Trigonal Sb5Ga3N4As4 from first principles

Sb5Ga3N4As4 was derived from In5Ga3P4As4 (R3m; itself made from InP by substitution) by replacing P by N, then replacing In by Sb.

How was it computed?
Structure relaxed by r2SCAN in the program VASP. Relaxed separately: PBEsol (VASP).

Computing times, on virtual CPUs of a shared Intel Xeon server
Method | k-points | One run
r2SCAN (VASP) | 9×9×9 | 6.3 min on 16 CPUs
PBEsol (VASP) | 9×9×9 | 3.7 min on 12 CPUs
One run is the wall time to compute the 16-atom cell from scratch, at fixed geometry with those k-points, plus any analysis of its bands, orbitals and charges, which differs between methods.

An atom moved by 1.6 Å as the cell relaxed, so its bonds may not be those that it was built with. A machine-learned potential finds that this structure, once disturbed, distorts and gains at least 77 meV per atom. The density of states is a broadened average over interpolated bands, and can be 20% or more from the value at the Fermi level itself.

Where are the atoms?
The crystal is trigonal (R3m). Its primitive cell in POSCAR format:
Sb5Ga3N4As4
1.0
1.9211 3.3275 0
-1.9211 3.3275 0
0 -2.2183 28.0554
N Ga As Sb
4 3 4 5
Direct
0.0481 0.0481 0.1443
0.4095 0.4095 0.2285
0.1457 0.1457 0.4371
0.6862 0.6862 0.0587
0.7486 0.7486 0.2457
0.1217 0.1217 0.3651
0.8584 0.8584 0.5752
0.7776 0.7776 0.3329
0.5143 0.5143 0.5429
0.8884 0.8884 0.6652
0.2862 0.2862 0.8585
0.0211 0.0211 0.0632
0.3845 0.3845 0.1534
0.4825 0.4825 0.4474
0.24 0.24 0.72
0.6373 0.6373 0.9119

What is known of its stability?
At 0 K, the machine-learned potential PET-MAD-S 1.6 finds it unstable, with imaginary vibration at the zone centre (down to 27i cm⁻¹). In r2SCAN it is unstable against its elements.

What does the calculation predict?
Property | Method and value
Formation energy (eV/atom) | r2SCAN gives 0.286, PBEsol gives 0.288
Volume per atom (Å³) | r2SCAN gives 22.42, PBEsol gives 21.77
Density of states within 0.4 eV of E_F (states/eV per atom) | r2SCAN gives 0.24, PBEsol gives 0.26

It has no band gap in r2SCAN.